Relaxed structures: SrN2

One point defect at a time was put into SrN2: N vacancy; Sr vacancy; H interstitial. The perfect cell has 24 atoms. Its lattice was held, and the atoms relaxed.

A neutral N vacancy in SrN2 (I4/mmm), 24-atom cell, relaxed in r2SCAN (VASP):
{"group": "I4mm", "cell": {"a": 7.62, "c": 12.577}, "sites": [["N", "2a", 0, 0, 0.202], ["N", "2a", 0, 0, 0.2975], ["N", "2a", 0, 0, 0.7593], ["N", "4b", 0, 0.5, 0.2037], ["N", "4b", 0, 0.5, 0.3016], ["N", "8c", 0.2467, 0.2467, 0.552], ["N", "8c", 0.2495, 0.2495, 0.9526], ["Sr", "2a", 0, 0, 0.5065], ["Sr", "2a", 0, 0, 0.9901], ["Sr", "4b", 0, 0.5, 0.0027], ["Sr", "8c", 0.2333, 0.2333, 0.7525]]}

A neutral N vacancy in SrN2 (I4/mmm), 24-atom cell, relaxed in PBE (VASP):
{"group": "I4mm", "cell": {"a": 7.701, "c": 12.604}, "sites": [["N", "2a", 0, 0, 0.2], ["N", "2a", 0, 0, 0.2956], ["N", "2a", 0, 0, 0.7642], ["N", "4b", 0, 0.5, 0.204], ["N", "4b", 0, 0.5, 0.3022], ["N", "8c", 0.2445, 0.2445, 0.5522], ["N", "8c", 0.2496, 0.2496, 0.9527], ["Sr", "2a", 0, 0, 0.5026], ["Sr", "2a", 0, 0, 0.9874], ["Sr", "4b", 0, 0.5, 0.0033], ["Sr", "8c", 0.2315, 0.2315, 0.7528]]}

A neutral Sr vacancy in SrN2 (I4/mmm), 24-atom cell, relaxed in r2SCAN (VASP):
{"group": "I4/mmm", "cell": {"a": 7.62, "c": 12.577}, "sites": [["N", "4e", 0, 0, 0.2045], ["N", "4e", 0, 0, 0.3028], ["N", "8g", 0, 0.5, 0.2], ["N", "16m", 0.2453, 0.2453, 0.4519], ["Sr", "2b", 0, 0, 0.5], ["Sr", "4c", 0, 0.5, 0], ["Sr", "8f", 0.25, 0.25, 0.25]]}

A neutral Sr vacancy in SrN2 (I4/mmm), 24-atom cell, relaxed in PBE (VASP):
{"group": "I4/mmm", "cell": {"a": 7.701, "c": 12.604}, "sites": [["N", "4e", 0, 0, 0.2043], ["N", "4e", 0, 0, 0.3026], ["N", "8g", 0, 0.5, 0.1999], ["N", "16m", 0.2441, 0.2441, 0.4518], ["Sr", "2b", 0, 0, 0.5], ["Sr", "4c", 0, 0.5, 0], ["Sr", "8f", 0.25, 0.25, 0.25]]}

A neutral H interstitial in SrN2 (I4/mmm), 24-atom cell, relaxed in r2SCAN (VASP):
25
Lattice="0 -7.6205 0 -7.6205 0 0 3.8102 -3.8102 -6.2884" pbc="T T T"
Sr -3.767 -7.616 -6.151
Sr -0.009 -3.806 -6.208
N -1.901 -9.515 -5.667
N 1.906 -9.518 -5.673
N -1.901 -5.716 -5.667
N 1.906 -5.714 -5.673
N -0.005 -7.616 -3.79
N -3.821 -3.806 -3.795
N -0.058 -3.806 -3.754
N -3.846 -7.616 -3.683
Sr -1.901 -9.516 -3.181
Sr -1.901 -5.715 -3.181
Sr 1.823 -5.646 -3.146
Sr 1.823 -1.965 -3.146
N -0.016 -7.616 -2.543
N -3.796 -3.806 -2.548
N -3.84 -7.616 -2.442
N -0.024 -3.806 -2.395
H -0.993 -3.806 -1.959
N -5.726 -5.694 -0.625
N -1.881 -5.69 -0.632
N -5.726 -1.918 -0.625
N -1.881 -1.921 -0.632
Sr -0.006 -7.616 -0.024
Sr -3.798 -3.806 -0.024

A neutral H interstitial in SrN2 (I4/mmm), 24-atom cell, relaxed in PBE (VASP):
25
Lattice="0 -7.7008 0 -7.7008 0 0 3.8504 -3.8504 -6.3022" pbc="T T T"
Sr -3.799 -7.696 -6.152
Sr -0.009 -3.846 -6.215
N -1.922 -9.62 -5.681
N 1.924 -9.615 -5.687
N -1.922 -5.773 -5.681
N 1.924 -5.777 -5.687
N -0.008 -7.696 -3.803
N -3.867 -3.846 -3.808
N -0.05 -3.846 -3.754
N -3.879 -7.696 -3.684
Sr -1.923 -9.616 -3.191
Sr -1.923 -5.776 -3.191
Sr 1.838 -5.708 -3.156
Sr 1.838 -1.984 -3.156
N -0.021 -7.696 -2.55
N -3.837 -3.846 -2.557
N -3.873 -7.696 -2.438
N -0.021 -3.846 -2.395
H -0.999 -3.846 -1.954
N -5.789 -5.755 -0.631
N -1.9 -5.746 -0.637
N -5.789 -1.936 -0.631
N -1.9 -1.946 -0.637
Sr -0.011 -7.696 -0.028
Sr -3.834 -3.846 -0.028
